Relaxed structures: Hf4C2AsS

A uniaxial stress strained Hf4C2AsS along [0001]. Positive strain is tensile. The atoms and the rest of the lattice relaxed, so that the only stress is the imposed one.

Hf4C2AsS (P-6m2), -1% uniaxial strain along [0001], relaxed in r2SCAN (VASP):
{"group": "P-6m2", "cell": {"a": 3.411, "c": 12.063}, "sites": [["As", "1e", "2/3", "1/3", 0], ["C", "2h", "1/3", "2/3", 0.2551], ["Hf", "2g", 0, 0, 0.1536], ["Hf", "2i", "2/3", "1/3", 0.3526], ["S", "1b", 0, 0, 0.5]]}

Hf4C2AsS (P-6m2), -1% uniaxial strain along [0001], relaxed in PBEsol (Quantum ESPRESSO):
{"group": "P-6m2", "cell": {"a": 3.375, "c": 12.096}, "sites": [["As", "1e", "2/3", "1/3", 0], ["C", "2h", "1/3", "2/3", 0.2557], ["Hf", "2g", 0, 0, 0.1553], ["Hf", "2i", "2/3", "1/3", 0.3543], ["S", "1b", 0, 0, 0.5]]}

Hf4C2AsS (P-6m2), -0.5% uniaxial strain along [0001], relaxed in r2SCAN (VASP):
{"group": "P-6m2", "cell": {"a": 3.406, "c": 12.124}, "sites": [["As", "1e", "2/3", "1/3", 0], ["C", "2h", "1/3", "2/3", 0.2551], ["Hf", "2g", 0, 0, 0.1537], ["Hf", "2i", "2/3", "1/3", 0.3524], ["S", "1b", 0, 0, 0.5]]}

Hf4C2AsS (P-6m2), -0.5% uniaxial strain along [0001], relaxed in PBEsol (Quantum ESPRESSO):
{"group": "P-6m2", "cell": {"a": 3.37, "c": 12.157}, "sites": [["As", "1e", "2/3", "1/3", 0], ["C", "2h", "1/3", "2/3", 0.2557], ["Hf", "2g", 0, 0, 0.1555], ["Hf", "2i", "2/3", "1/3", 0.3542], ["S", "1b", 0, 0, 0.5]]}

Hf4C2AsS (P-6m2), +0.5% uniaxial strain along [0001], relaxed in r2SCAN (VASP):
{"group": "P-6m2", "cell": {"a": 3.396, "c": 12.246}, "sites": [["As", "1e", "2/3", "1/3", 0], ["C", "2h", "1/3", "2/3", 0.2551], ["Hf", "2g", 0, 0, 0.1542], ["Hf", "2i", "2/3", "1/3", 0.3522], ["S", "1b", 0, 0, 0.5]]}

Hf4C2AsS (P-6m2), +0.5% uniaxial strain along [0001], relaxed in PBEsol (Quantum ESPRESSO):
{"group": "P-6m2", "cell": {"a": 3.359, "c": 12.279}, "sites": [["As", "1e", "2/3", "1/3", 0], ["C", "2h", "1/3", "2/3", 0.2558], ["Hf", "2g", 0, 0, 0.1561], ["Hf", "2i", "2/3", "1/3", 0.3542], ["S", "1b", 0, 0, 0.5]]}

Hf4C2AsS (P-6m2), +1% uniaxial strain along [0001], relaxed in r2SCAN (VASP):
{"group": "P-6m2", "cell": {"a": 3.391, "c": 12.307}, "sites": [["As", "1e", "2/3", "1/3", 0], ["C", "2h", "1/3", "2/3", 0.2552], ["Hf", "2g", 0, 0, 0.1545], ["Hf", "2i", "2/3", "1/3", 0.3522], ["S", "1b", 0, 0, 0.5]]}

Hf4C2AsS (P-6m2), +1% uniaxial strain along [0001], relaxed in PBEsol (Quantum ESPRESSO):
{"group": "P-6m2", "cell": {"a": 3.353, "c": 12.34}, "sites": [["As", "1e", "2/3", "1/3", 0], ["C", "2h", "1/3", "2/3", 0.2559], ["Hf", "2g", 0, 0, 0.1565], ["Hf", "2i", "2/3", "1/3", 0.3542], ["S", "1b", 0, 0, 0.5]]}

Hf4C2AsS (P-6m2), +1% uniaxial strain along [0001], other dimensions held, relaxed in r2SCAN (VASP):
{"group": "P-6m2", "cell": {"a": 3.401, "c": 12.307}, "sites": [["As", "1e", "2/3", "1/3", 0], ["C", "2h", "1/3", "2/3", 0.2551], ["Hf", "2g", 0, 0, 0.1544], ["Hf", "2i", "2/3", "1/3", 0.352], ["S", "1b", 0, 0, 0.5]]}

Hf4C2AsS (P-6m2), +1% uniaxial strain along [0001], other dimensions held, relaxed in PBEsol (Quantum ESPRESSO):
{"group": "P-6m2", "cell": {"a": 3.364, "c": 12.34}, "sites": [["As", "1e", "2/3", "1/3", 0], ["C", "2h", "1/3", "2/3", 0.2559], ["Hf", "2g", 0, 0, 0.1564], ["Hf", "2i", "2/3", "1/3", 0.354], ["S", "1b", 0, 0, 0.5]]}
